Relaxed structures: FeIr2Al3

In FeIr2Al3, every Ir atom was replaced by Rh or Pd. Each began in the structure of FeIr2Al3, and the atoms and the lattice relaxed within its symmetry.

FeIr2Al3 (P4/mmm), spin-polarized, relaxed in AM05 (Quantum ESPRESSO):
{"group": "P4/mmm", "cell": {"a": 2.931, "c": 8.841}, "sites": [["Al", "1d", 0.5, 0.5, 0.5], ["Al", "2h", 0.5, 0.5, 0.1512], ["Fe", "1a", 0, 0, 0], ["Ir", "2g", 0, 0, 0.3285]]}

FeIr2Al3 (P4/mmm), spin-polarized, relaxed in MS0 (VASP):
{"group": "P4/mmm", "cell": {"a": 2.935, "c": 8.822}, "sites": [["Al", "1d", 0.5, 0.5, 0.5], ["Al", "2h", 0.5, 0.5, 0.1515], ["Fe", "1a", 0, 0, 0], ["Ir", "2g", 0, 0, 0.3281]]}

FePd2Al3 (P4/mmm), relaxed in AM05 (Quantum ESPRESSO):
{"group": "P4/mmm", "cell": {"a": 2.89, "c": 9.438}, "sites": [["Al", "1d", 0.5, 0.5, 0.5], ["Al", "2h", 0.5, 0.5, 0.1435], ["Fe", "1a", 0, 0, 0], ["Pd", "2g", 0, 0, 0.3223]]}

FePd2Al3 (P4/mmm), relaxed in r2SCAN (VASP):
{"group": "P4/mmm", "cell": {"a": 2.908, "c": 9.401}, "sites": [["Al", "1d", 0.5, 0.5, 0.5], ["Al", "2h", 0.5, 0.5, 0.1424], ["Fe", "1a", 0, 0, 0], ["Pd", "2g", 0, 0, 0.3222]]}

FePd2Al3 (P4/mmm), relaxed in MS0 (VASP) (doubtful: it relaxed to a cell whose proportions differ from the given one's by over 8%):
{"group": "P4/mmm", "cell": {"a": 3.008, "c": 8.712}, "sites": [["Al", "1d", 0.5, 0.5, 0.5], ["Al", "2h", 0.5, 0.5, 0.1505], ["Fe", "1a", 0, 0, 0], ["Pd", "2g", 0, 0, 0.3312]]}
